Crystal record: Gd2RuIn (P63cm)

The starting structure is that of Ce2RuAl (P63cm), with Ce replaced by Gd, and Al replaced by In.

VASP relaxed the atoms and the lattice in PBE+U, with PBE PAW potentials (Ru_pv, In_d, Gd), a 520 eV cutoff, Gaussian smearing of 0.1 eV, U = 6 eV on Gd f and 4×4×3 k-points along the computed cell's own vectors. The spins are collinear and spin–orbit coupling is left out, so no moment has an orbital part. An atom's moment is the part within a sphere round it, so the atoms' moments needn't add up to the cell's. In a test, a search of spin orders like the one below ended with antiparallel spins for three in four known antiferromagnets, and with parallel ones for seven in eight ferromagnets.

Computing times, on virtual CPUs of a shared Intel Xeon server
Method | k-points | Work | Runs | Total CPU time
PBE+U (VASP) | 4×4×3 | 1 cell of 24 atoms, relaxed | 6 | 66 h
A total includes any relaxation, mostly from another method's geometry, and further runs for band edges, spin states, other properties or references, whose cells and meshes can differ.

The PBE+U formation energy is against the pure elements, each relaxed by the same method, and has no fitted corrections. In a test on known compounds, such values lay typically 0.05 eV per atom from measured enthalpies, and over 0.18 in one case of ten. It doesn't show whether the crystal is stable against other compounds.

The crystal is hexagonal, P63cm (No. 185), with a = 8.369 Å, c = 9.566 Å. These and the sites are of the conventional cell, and the computed one has 24 atoms.

Element | Site | Position | Spin moment in PBE+U (μB)
Ru | 6c | 0, 0.3359, 0.3268 | −0.27
In | 4b | 1/3, 2/3, 0.2688 | 0.00
In | 2a | 0, 0, 0.4350 | −0.02
Gd | 6c | 0, 0.4045, 0.0005 | 6.98
Gd | 6c | 0, 0.7478, 0.1867 | 6.98

Net spin moment of the 24-atom cell: PBE+U gives 87.11 μB
Formation energy: PBE+U gives −0.320 eV/atom
Volume: PBE+U gives 24.18 Å³ per atom

In PBE+U the state given has parallel spins, and no gap or one of under 0.1 eV. Its spins started with sizes of 7 μB on Gd. The crystal was first relaxed from a start with parallel spins, and two other patterns of signs were then tried at that geometry. The first state is the one given. The nearest other had antiparallel spins that don't cancel, with a net moment of 72.55 μB for this cell, and lay 4 meV per atom of Gd above it. So small a difference leaves the true order open. The relaxation kept the symmetry of the atoms and their starting spins. Any distortions of under 0.02 Å were then averaged out.